Relaxed structures: MgTe2

In MgTe2, every Te atom was replaced by S or Se. Each began in the structure of MgTe2, and the atoms and the lattice relaxed within its symmetry.

MgTe2 (Pa-3), relaxed in rSCAN (GPAW):
{"group": "Pa-3", "cell": {"a": 7.083}, "sites": [["Mg", "4a", 0, 0, 0], ["Te", "8c", 0.1123, 0.6123, 0.8877]]}

MgTe2 (Pa-3), relaxed in LDA (CP2K):
{"group": "Pa-3", "cell": {"a": 7.006}, "sites": [["Mg", "4a", 0, 0, 0], ["Te", "8c", 0.1144, 0.6144, 0.8856]]}

MgS2 (Pa-3), relaxed in rSCAN (GPAW):
{"group": "Pa-3", "cell": {"a": 6.102}, "sites": [["Mg", "4a", 0, 0, 0], ["S", "8c", 0.099, 0.599, 0.901]]}

MgS2 (Pa-3), relaxed in LDA (CP2K):
{"group": "Pa-3", "cell": {"a": 6.036}, "sites": [["Mg", "4a", 0, 0, 0], ["S", "8c", 0.0996, 0.5996, 0.9004]]}

MgSe2 (Pa-3), relaxed in rSCAN (GPAW):
{"group": "Pa-3", "cell": {"a": 6.471}, "sites": [["Mg", "4a", 0, 0, 0], ["Se", "8c", 0.106, 0.606, 0.894]]}

MgSe2 (Pa-3), relaxed in LDA (CP2K):
{"group": "Pa-3", "cell": {"a": 6.405}, "sites": [["Mg", "4a", 0, 0, 0], ["Se", "8c", 0.1074, 0.6074, 0.8926]]}

MgSe2 (Pa-3), held on the lattice of MgTe2, relaxed in rSCAN (GPAW):
{"group": "Pa-3", "cell": {"a": 7.083}, "sites": [["Mg", "4a", 0, 0, 0], ["Se", "8c", 0.0991, 0.5991, 0.9009]]}

MgSe2 (Pa-3), held on the lattice of MgTe2, relaxed in LDA (CP2K):
{"group": "Pa-3", "cell": {"a": 7.006}, "sites": [["Mg", "4a", 0, 0, 0], ["Se", "8c", 0.1003, 0.6003, 0.8997]]}
